Relaxed structures: Pt3Se4Te2

In a sheet of Pt3Se4Te2, every Pt atom was replaced by Ti, Zr or Mo. Each began in the structure of Pt3Se4Te2, and the atoms and the in-plane lattice relaxed within its symmetry.

A sheet of Pt3Se4Te2, relaxed in rev-vdW-DF2 (Quantum ESPRESSO):
9
Lattice="3.8657 0 0 -1.9328 3.3478 0 0 0 25.4302" pbc="T T F"
Se 0 2.232 6.227
Pt 0 0 7.534
Te 1.933 1.116 8.961
Se 0 2.232 11.416
Pt 0 0 12.702
Te 1.933 1.116 14.164
Se 0 2.232 16.725
Pt 0 0 17.96
Se 1.933 1.116 19.227

A sheet of Ti3Se4Te2, relaxed in rev-vdW-DF2 (Quantum ESPRESSO):
9
Lattice="3.5881 0 0 -1.794 3.1074 0 0 0 25.4598" pbc="T T F"
Se 0 2.072 4.737
Ti 0 0 6.186
Te 1.794 1.036 8.05
Se 0 2.072 11.201
Ti 0 0 12.656
Te 1.794 1.036 14.52
Se 0 2.072 17.685
Ti 0 0 19.204
Se 1.794 1.036 20.728

A sheet of Zr3Se4Te2, relaxed in rev-vdW-DF2 (Quantum ESPRESSO):
9
Lattice="3.8233 0 0 -1.9117 3.3111 0 0 0 26.0213" pbc="T T F"
Se 0 2.207 4.928
Zr 0 0 6.439
Te 1.912 1.104 8.342
Se 0 2.207 11.432
Zr 0 0 12.952
Te 1.912 1.104 14.853
Se 0 2.207 17.953
Zr 0 0 19.525
Se 1.912 1.104 21.088

A sheet of Mo3Se4Te2, unstable to distortion according to a learned potential, relaxed in rev-vdW-DF2 (Quantum ESPRESSO):
9
Lattice="3.3482 0 0 -1.6741 2.8996 0 0 0 25.6796" pbc="T T F"
Se 0 1.933 4.091
Mo 0 0 5.735
Te 1.674 0.967 7.723
Se 0 1.933 11.157
Mo 0 0 12.8
Te 1.674 0.967 14.785
Se 0 1.933 18.205
Mo 0 0 19.89
Se 1.674 0.967 21.578

A sheet of Zr3Se4Te2, held on the lattice of Pt3Se4Te2, relaxed in rev-vdW-DF2 (Quantum ESPRESSO):
9
Lattice="3.8664 0 0 -1.9332 3.3484 0 0 0 25.4302" pbc="T T F"
Se 0 2.232 4.689
Zr 0 0 6.176
Te 1.933 1.116 8.061
Se 0 2.232 11.167
Zr 0 0 12.664
Te 1.933 1.116 14.547
Se 0 2.232 17.655
Zr 0 0 19.207
Se 1.933 1.116 20.75
